Relaxed structures: In3NPAs

In In3NPAs, one P atom in 4 was replaced by C, S or Se. All runs used one cell of 24 atoms, in which the atoms and the lattice relaxed.

C substituting for P in In3NPAs (P3m1), 1 in 4, relaxed in PBEsol (VASP):
{"group": "P3m1", "cell": {"a": 7.837, "c": 9.847}, "sites": [["As", "1b", "1/3", "2/3", 0.4068], ["As", "3d", 0.3303, 0.1651, 0.4203], ["C", "1a", 0, 0, 0.7709], ["In", "1a", 0, 0, 0.9953], ["In", "1b", "1/3", "2/3", 0.6742], ["In", "1c", "2/3", "1/3", 0.2996], ["In", "3d", 0.0019, 0.5009, 0.0207], ["In", "3d", 0.1629, 0.3258, 0.2895], ["In", "3d", 0.2957, 0.1478, 0.6893], ["N", "1c", "2/3", "1/3", 0.0817], ["N", "3d", 0.1656, 0.3312, 0.0726], ["P", "3d", 0.503, 0.006, 0.7648]]}

S substituting for P in In3NPAs (P3m1), 1 in 4, relaxed in PBEsol (VASP):
{"group": "P3m1", "cell": {"a": 7.978, "c": 9.94}, "sites": [["As", "1b", "1/3", "2/3", 0.406], ["As", "3d", 0.3304, 0.1652, 0.4077], ["In", "1a", 0, 0, 0.0354], ["In", "1b", "1/3", "2/3", 0.6672], ["In", "1c", "2/3", "1/3", 0.2996], ["In", "3d", 0.1672, 0.3343, 0.2949], ["In", "3d", 0.344, 0.172, 0.668], ["In", "3d", 0.501, 0.0021, 0.0299], ["N", "1c", "2/3", "1/3", 0.0818], ["N", "3d", 0.1656, 0.3311, 0.0772], ["P", "3d", 0.0036, 0.5018, 0.7704], ["S", "1a", 0, 0, 0.7656]]}

Se substituting for P in In3NPAs (P3m1), 1 in 4, relaxed in PBEsol (VASP):
{"group": "P3m1", "cell": {"a": 8.008, "c": 9.979}, "sites": [["As", "1b", "1/3", "2/3", 0.4089], ["As", "3d", 0.332, 0.166, 0.4053], ["In", "1a", 0, 0, 0.0427], ["In", "1b", "1/3", "2/3", 0.6692], ["In", "1c", "2/3", "1/3", 0.2963], ["In", "3d", 0.1683, 0.3366, 0.2964], ["In", "3d", 0.3518, 0.1759, 0.6644], ["In", "3d", 0.501, 0.0019, 0.0297], ["N", "1c", "2/3", "1/3", 0.0797], ["N", "3d", 0.1664, 0.3328, 0.0794], ["P", "3d", 0.0031, 0.5015, 0.7702], ["Se", "1a", 0, 0, 0.7672]]}
